Trigonal W2Cr2P3N from first principles

W2Cr2P3N was built from WMoN2 (P3m1; itself made from MoN by substitution) by replacing Mo by Cr, then replacing 75% of the N by P in an ordered pattern.

Method
The geometry is from PBE (VASP, 520 eV cutoff) under symmetry constraints. Single-point runs followed with r2SCAN (VASP). Values from the machine-learned potential PET-OMat-S follow a separate relaxation.

Computing times, on virtual CPUs of a shared server
Method | k-points | One run
PBE (VASP) | 15×15×4 | 5.7 min on 4 CPUs
r2SCAN (VASP) | 15×15×4 | 8.5 min on 6 CPUs
PET-OMat-S | n/a | under 1 s on 1 CPU
One run is the wall time to compute the 8-atom cell from scratch, at fixed geometry with those k-points, plus any analysis of its bands, orbitals and charges, which differs between methods.

The density of states is a broadened average over interpolated bands, and can be 20% or more from the value at the Fermi level itself. The formation energy's elemental references include orthorhombic P. The spins were started parallel, and another order may lie lower.

Structure
Trigonal, P3m1 (No. 156), with a = 3.085 Å, c = 12.292 Å
P 1b (1/3, 2/3, 0.3984), 1c (2/3, 1/3, 0.8467), 1b (1/3, 2/3, 0.1246)
N 1c (2/3, 1/3, 0.6215)
Cr 1a (0, 0, 0.7275), 1a (0, 0, 0.5328)
W 1a (0, 0, 0.2603), 1a (0, 0, 0.9882)

Stability
At 0 K, PET-OMat-S finds no imaginary vibration in a supercell of 32 atoms. Its PBE energy of mixing from WCrN2 and WCrP2 in the P3m1 structure is +152 meV/atom. That counts from a cell that was computed with no moment, though it may have one.

Properties
Formation energy (eV/atom): PBE gives −0.271, PET-OMat-S gives −0.303
Spin moment per atom (μB): PBE gives 0.26, r2SCAN gives 0.45
Volume per atom (Å³): PBE gives 12.66, PET-OMat-S gives 12.63
Bulk modulus (GPa): PET-OMat-S gives 181
Density of states within 0.4 eV of E_F (states/eV per atom): PBE gives 0.70, r2SCAN gives 0.47

It has no band gap in PBE, and the states at the Fermi level are mainly Cr d and W d.